Crystal record: NbMoGe4 (P4/mmm)

The starting structure is that of WMoSi4 (P4/mmm), with W replaced by Nb and Si replaced by Ge.

We optimised the atoms and lattice with plane-wave PBEsol, keeping the symmetry. For comparison we relaxed it with the machine-learned potential PET-OMat-S.

Computing times, on virtual CPUs of a shared Intel Xeon (Granite Rapids) server
Method | k-points | One run
PBEsol | 11×11×5 | 35 s on 1 CPU
r2SCAN | 11×11×5 | 2.5 min on 1 CPU
PET-OMat-S | n/a | under 1 s on 1 CPU
One run is the wall time to compute the 6-atom cell from scratch, at fixed geometry with those k-points, plus any analysis of its bands, orbitals and charges, which differs between methods.

The plasma energy is the unscreened one, from the bands' slopes on the Fermi surface, which was sampled on a fine grid of its own, and not on the k-mesh. It is not the plasmon's energy, which is shifted by transitions between bands. Among metals that have been measured, Drude fits to optical data mostly come within 10% of such values for simple and noble metals. They are up to about 40% lower for transition metals and their compounds, and lower still for strongly correlated ones. The mean over directions is a root mean square, and can be far from the value in any one direction: here the values in the basal plane and along c differ by a factor of up to 1.9. The resistivity is only the part that phonons cause in a perfect, ordered crystal, by the Boltzmann equation with harmonic phonons and no thermal expansion. In tests, half of 39 compounds measured 1.2 to 2 times PBEsol's, in part from their defects. A third measured more, carbides often several times as much, and a few somewhat less. The mean over directions is the inverse of the mean conductivity, and is near a polycrystal's value.

The crystal is tetragonal (P4/mmm). Its primitive cell in POSCAR format:
NbMoGe4
1.0
3.3269 0 0
0 3.3269 0
0 0 8.3349
Ge Nb Mo
4 1 1
Direct
0.5 0.5 0.16
0 0 0.6666
0 0 0.3334
0.5 0.5 0.84
0.5 0.5 0.5
0 0 0

Method | Formation energy (eV/atom) | Volume per atom (Å³) | Resistivity from phonons at 300 K (mean over directions), in μΩ cm | Drude plasma energy (mean over directions), in eV
PBEsol | −0.309 | 15.38 | 22.0 | 3.58
PET-OMat-S | −0.198 | 15.99 | n/a | n/a

It has no band gap in PBEsol, and the states at the Fermi level are mainly Mo d and Nb d.

At 0 K, PBEsol finds no imaginary vibration in a supercell of 108 atoms.